Relaxed structures: SrAg5Se4

One point defect at a time was put into SrAg5Se4: Se vacancy (4-fold site); Se vacancy (6-fold site); Ag vacancy (4-fold site). The perfect cell has 30 atoms. Its lattice was held, and the atoms relaxed.

SrAg5Se4 (Immm), relaxed in PBEsol:
{"group": "Immm", "cell": {"a": 4.218, "b": 7.731, "c": 14.124}, "sites": [["Ag", "2a", 0, 0, 0], ["Ag", "8l", 0, 0.2011, 0.3212], ["Se", "4h", 0, 0.2864, 0.5], ["Se", "4j", 0, 0.5, 0.2249], ["Sr", "2d", 0, 0.5, 0]]}

A neutral Se vacancy (4-fold site) in SrAg5Se4 (Immm), 30-atom cell, relaxed in PBEsol:
29
Lattice="0 7.7309 0 6.3271 -3.8654 7.0618 6.3271 3.8654 -7.0618" pbc="T T T"
Sr 6.35 7.528 -7.014
Ag 4.225 6.258 -4.561
Se 6.488 7.767 -3.963
Ag 4.223 9.017 -3.747
Se 4.221 3.886 -3.272
Se 8.718 4.07 -2.953
Ag 6.368 5.434 -2.67
Ag 6.549 2.49 -2.63
Ag 10.578 6.03 -1.921
Ag 8.398 7.61 -0.256
Se 2.164 1.645 -0.152
Se 6.268 1.651 -0.137
Sr 4.215 3.881 -0.111
Ag 4.217 7.603 -0.089
Se 10.544 1.208 0.036
Se 2.001 5.988 -0.048
Se 6.429 5.991 -0.04
Sr 8.411 3.667 0.056
Ag 2.195 2.167 2.375
Ag 6.221 2.196 2.393
Ag 6.141 5.647 2.536
Ag 2.286 5.693 2.531
Se 4.195 3.831 3.094
Se 8.284 3.898 3.105
Se 6.044 0.195 4.096
Ag 8.216 -1.375 4.415
Ag 8.396 1.559 4.382
Ag 4.216 -1.735 4.648
Ag 6.358 3.739 6.795

A neutral Se vacancy (6-fold site) in SrAg5Se4 (Immm), 30-atom cell, relaxed in PBEsol:
{"group": "Imm2", "cell": {"a": 7.731, "b": 12.654, "c": 14.124}, "sites": [["Ag", "2a", 0, 0, 0.0017], ["Ag", "4c", 0.1841, 0, 0.3124], ["Ag", "4c", 0.1906, 0, 0.6671], ["Ag", "4d", 0, 0.3311, 0.9966], ["Ag", "8e", 0.1837, 0.3792, 0.3208], ["Ag", "8e", 0.2037, 0.3288, 0.682], ["Se", "2b", 0, 0.5, 0.732], ["Se", "4c", 0.2118, 0.5, 0.9945], ["Se", "4d", 0, 0.1621, 0.7331], ["Se", "4d", 0, 0.1862, 0.2788], ["Se", "8e", 0.216, 0.1648, 0.9996], ["Sr", "2b", 0, 0.5, 0.519], ["Sr", "4d", 0, 0.1694, 0.4986]]}

A neutral Ag vacancy (4-fold site) in SrAg5Se4 (Immm), 30-atom cell, relaxed in PBEsol:
{"group": "Immm", "cell": {"a": 7.731, "b": 12.654, "c": 14.124}, "sites": [["Ag", "4g", 0, 0.3329, 0], ["Ag", "8m", 0.2025, 0, 0.321], ["Ag", "16o", 0.2054, 0.3334, 0.3231], ["Se", "4f", 0.2088, 0.5, 0], ["Se", "4j", 0, 0.5, 0.2774], ["Se", "8l", 0, 0.1669, 0.2759], ["Se", "8n", 0.212, 0.1721, 0], ["Sr", "2b", 0, 0.5, 0.5], ["Sr", "4h", 0, 0.1666, 0.5]]}
